Computed properties of RuRhNi2 (Cmmm)

RuRhNi2 was built from RuRhCu2 (Cmmm; itself made from Rh by substitution) by replacing Cu by Ni.

PBEsol: plane-wave DFT (VASP), gave the structure
PET-OMat-S: machine-learned potential, relaxed for itself

Computing times, on virtual CPUs of a shared server
Method | k-points | One run
PBEsol (VASP) | 8×8×14 | 78 s on 1 CPU
PET-OMat-S | n/a | under 1 s on 1 CPU
One run is the wall time to compute the 4-atom cell from scratch, at fixed geometry with those k-points, plus any analysis of its bands, orbitals and charges, which differs between methods.

The density of states is a broadened average over interpolated bands, and can be 20% or more from the value at the Fermi level itself. The properties listed below are for a state with no moment on Ni. The Fermi velocity is from interpolated bands, which at times puts it 10 to 20% too low.

The crystal is orthorhombic (Cmmm). Its primitive cell in extended XYZ format, in Å:
4
Lattice="2.5952 -3.5724 0 2.5952 3.5724 0 0 0 2.5799" pbc="T T T"
Ni 1.298 1.786 0
Ni 1.298 -1.786 0
Ru 2.595 0 1.29
Rh 0 0 1.29

At 0 K, PET-OMat-S finds no imaginary vibration in a supercell of 64 atoms. In PBEsol it is unstable against its elements.

Property | PBEsol | PET-OMat-S
Formation energy (eV/atom) | 0.110 | 0.118
Volume per atom (Å³) | 11.96 | 12.40
Bulk modulus (GPa) | n/a | 234
Density of states at E_F (states/eV per atom) | 1.40 | n/a
Mean Fermi velocity (10⁵ m/s) | 3.0 | n/a

It has no band gap in PBEsol, and the states at the Fermi level are mainly Ni d, Ru d and Rh d.